Relaxed structures: RuCuAl3

In RuCuAl3, one Al atom in 15 (next to 2 Al, 4 Cu and 4 Ru) was replaced by Ge, Sn or Pb. All runs used one cell of 25 atoms, in which the atoms and the lattice relaxed.

RuCuAl3 (I4mm), relaxed in PBE (GPAW):
{"group": "I4mm", "cell": {"a": 3.165, "c": 13.923}, "sites": [["Al", "2a", 0, 0, 0.1951], ["Al", "2a", 0, 0, 0.806], ["Al", "2a", 0, 0, 0.9986], ["Cu", "2a", 0, 0, 0.6042], ["Ru", "2a", 0, 0, 0.3963]]}

Ge substituting for Al (next to 2 Al, 4 Cu and 4 Ru) in RuCuAl3 (I4mm), 1 in 15, relaxed in PBE (GPAW):
{"group": "I4", "cell": {"a": 7.121, "c": 13.841}, "sites": [["Al", "2a", 0, 0, 0.1942], ["Al", "2a", 0, 0, 0.8106], ["Al", "8c", 0.0974, 0.3006, 0.6952], ["Al", "8c", 0.1003, 0.2971, 0.5017], ["Al", "8c", 0.1074, 0.2949, 0.3044], ["Cu", "2a", 0, 0, 0.3954], ["Cu", "8c", 0.0989, 0.318, 0.8944], ["Ge", "2a", 0, 0, 0.9981], ["Ru", "2a", 0, 0, 0.6044], ["Ru", "8c", 0.1006, 0.2987, 0.1036]]}

Sn substituting for Al (next to 2 Al, 4 Cu and 4 Ru) in RuCuAl3 (I4mm), 1 in 15, relaxed in PBE (GPAW):
{"group": "I4", "cell": {"a": 7.159, "c": 13.947}, "sites": [["Al", "2a", 0, 0, 0.1949], ["Al", "2a", 0, 0, 0.8013], ["Al", "8c", 0.0984, 0.3048, 0.6956], ["Al", "8c", 0.0988, 0.2942, 0.503], ["Al", "8c", 0.1108, 0.2924, 0.3048], ["Cu", "2a", 0, 0, 0.3961], ["Cu", "8c", 0.0984, 0.3256, 0.8931], ["Ru", "2a", 0, 0, 0.6069], ["Ru", "8c", 0.1024, 0.3018, 0.1056], ["Sn", "2a", 0, 0, 0.9922]]}

Pb substituting for Al (next to 2 Al, 4 Cu and 4 Ru) in RuCuAl3 (I4mm), 1 in 15, relaxed in PBE (GPAW):
{"group": "I4", "cell": {"a": 7.194, "c": 14.001}, "sites": [["Al", "2a", 0, 0, 0.1937], ["Al", "2a", 0, 0, 0.7974], ["Al", "8c", 0.0979, 0.3078, 0.6959], ["Al", "8c", 0.0991, 0.2924, 0.5042], ["Al", "8c", 0.1163, 0.2892, 0.3047], ["Cu", "2a", 0, 0, 0.3963], ["Cu", "8c", 0.0986, 0.3376, 0.892], ["Pb", "2a", 0, 0, 0.987], ["Ru", "2a", 0, 0, 0.608], ["Ru", "8c", 0.1047, 0.3037, 0.1075]]}
